Cubic Mo6Ni6C from first principles

The starting structure is Materials Project mp-30052.

VASP relaxed the atoms and the lattice in PBE, with PBE PAW potentials (C, Ni_pv, Mo_pv), a 520 eV cutoff, Gaussian smearing of 0.1 eV and 4×4×4 k-points along the computed cell's own vectors. The spins are collinear and spin–orbit coupling is left out, so no moment has an orbital part. An atom's moment is the part within a sphere round it, so the atoms' moments needn't add up to the cell's.

Computing times, on virtual CPUs of a shared Intel Xeon server
Method | k-points | Work | Runs | Total CPU time
PBE (VASP) | 4×4×4 | 1 cell of 26 atoms, relaxed | 4 | 3.3 h
A total includes any relaxation, mostly from another method's geometry, and further runs for band edges, spin states, other properties or references, whose cells and meshes can differ.

The PBE formation energy is against the pure elements, each relaxed by the same method, and has no fitted corrections. In a test on known compounds, such values lay typically 0.05 eV per atom from measured enthalpies, and over 0.18 in one case of ten. It doesn't show whether the crystal is stable against other compounds.

The crystal is cubic (Fd-3m). Its 26-atom cell in fractional coordinates:
a, b, c = 7.698, 7.698, 7.698 Å; α, β, γ = 60°, 60°, 60°
C 0 0 0
C 0.25 0.25 0.25
Ni 0.8336 0.8336 0.4991
Ni 0.8336 0.8336 0.8336
Ni 0.7509 0.4164 0.4164
Ni 0.4164 0.4164 0.4164
Ni 0.4991 0.8336 0.8336
Ni 0.8336 0.4991 0.8336
Ni 0.625 0.125 0.625
Ni 0.625 0.625 0.125
Ni 0.125 0.625 0.625
Ni 0.625 0.625 0.625
Ni 0.4164 0.4164 0.7509
Ni 0.4164 0.7509 0.4164
Mo 0.8021 0.1979 0.1979
Mo 0.1979 0.1979 0.8021
Mo 0.1979 0.8021 0.1979
Mo 0.8021 0.1979 0.8021
Mo 0.0521 0.4479 0.0521
Mo 0.0521 0.4479 0.4479
Mo 0.4479 0.0521 0.0521
Mo 0.4479 0.0521 0.4479
Mo 0.8021 0.8021 0.1979
Mo 0.0521 0.0521 0.4479
Mo 0.4479 0.4479 0.0521
Mo 0.1979 0.8021 0.8021

Spin moments in μB, in the same order of atoms:
PBE: 0.00 0.00 0.00 0.00 0.00 0.00 0.00 0.00 0.00 0.00 0.00 0.00 0.00 0.00 0.00 0.00 0.00 0.00 0.00 0.00 0.00 0.00 0.00 0.00 0.00 0.00

Net spin moment of the 26-atom cell: PBE gives 0.00 μB
Formation energy: PBE gives −0.102 eV/atom
Volume: PBE gives 12.41 Å³ per atom

In PBE the state given has no atom with a moment of 0.1 μB or more, and no gap or one of under 0.1 eV. Its spins started with sizes of 1.5 μB on Ni. The crystal was first relaxed from a start with parallel spins, and two other patterns of signs were then tried at that geometry. Both ended with much the same moments as the first. An order that wasn't tried may lie lower. The relaxation kept the symmetry of the atoms and their starting spins. Any distortions of under 0.02 Å were then averaged out.

The measured lattice constant a is 10.894 Å at 295 K (Waki et al., 2013), while PBE gives 10.887 Å.